Trigonal Ca3Zn3BiP2H3 from first principles

Ca3Zn3BiP2H3 was modelled from CaZnSbH (P3m1) by replacing 33.3% of the Sb by Bi in an ordered pattern, then replacing Sb by P.

r2SCAN: meta-GGA DFT (our DFT code), gave the structure
HSE06: hybrid DFT (VASP), at the r2SCAN geometry
PBEsol: plane-wave DFT (our DFT code), relaxed for itself

Computing times, on virtual CPUs of a shared AMD EPYC server
Method | k-points | One run
r2SCAN (our DFT code) | 4×4×4 | 37 s on 1 CPU
PBEsol (our DFT code) | 4×4×4 | 27 s on 1 CPU
r2SCAN+SOC (our DFT code) | 4×4×4 | 91 s on 1 CPU
M11-L (VASP) | 4×4×4 | not given
HSE06 (VASP) | 2×2×2 | not given
DD-RSH-CAM (VASP) | 2×2×2 | not given
One run is the wall time to compute the 12-atom cell from scratch, at fixed geometry with those k-points, plus any analysis of its bands, orbitals and charges, which differs between methods. One run of DD-RSH-CAM (VASP) leaves out the run for its permittivity.

Spin-orbit coupling is left out of the properties listed below, though the crystal holds Bi. The formation energy's elemental references include orthorhombic P.

The crystal is trigonal (R3). Its primitive cell in POSCAR format:
Ca3Zn3BiP2H3
1.0
4.1199 0 4.7695
-2.06 3.568 4.7695
-2.06 -3.568 4.7695
H Ca Zn Bi P
3 3 3 1 2
Direct
0.9886 0.3771 0.6953
0.362 0.6553 0.0437
0.7104 0.0286 0.3219
0.0135 0.9719 0.9796
0.3053 0.313 0.3468
0.6463 0.6802 0.6386
0.0984 0.5052 0.8105
0.4772 0.7651 0.1719
0.8385 0.1439 0.4317
0.5092 0.1759 0.8426
0.8594 0.5261 0.1927
0.1846 0.8512 0.5179

At 0 K, r2SCAN finds no imaginary vibration at the zone centre.

Property | Method and value
Band gap (eV) | r2SCAN gives 1.34, HSE06 gives 1.74, PBEsol gives 0.86
Formation energy (eV/atom) | r2SCAN gives −0.695, PBEsol gives −0.613
Volume per atom (Å³) | r2SCAN gives 17.53, PBEsol gives 16.92
Mean static permittivity | r2SCAN gives 19.1, PBEsol gives 20.5
Bulk modulus (GPa) | PBEsol gives 56

In r2SCAN the gap is indirect; the valence edge is mainly H s, Bi p and P p; the conduction edge is mainly Ca d and Zn p.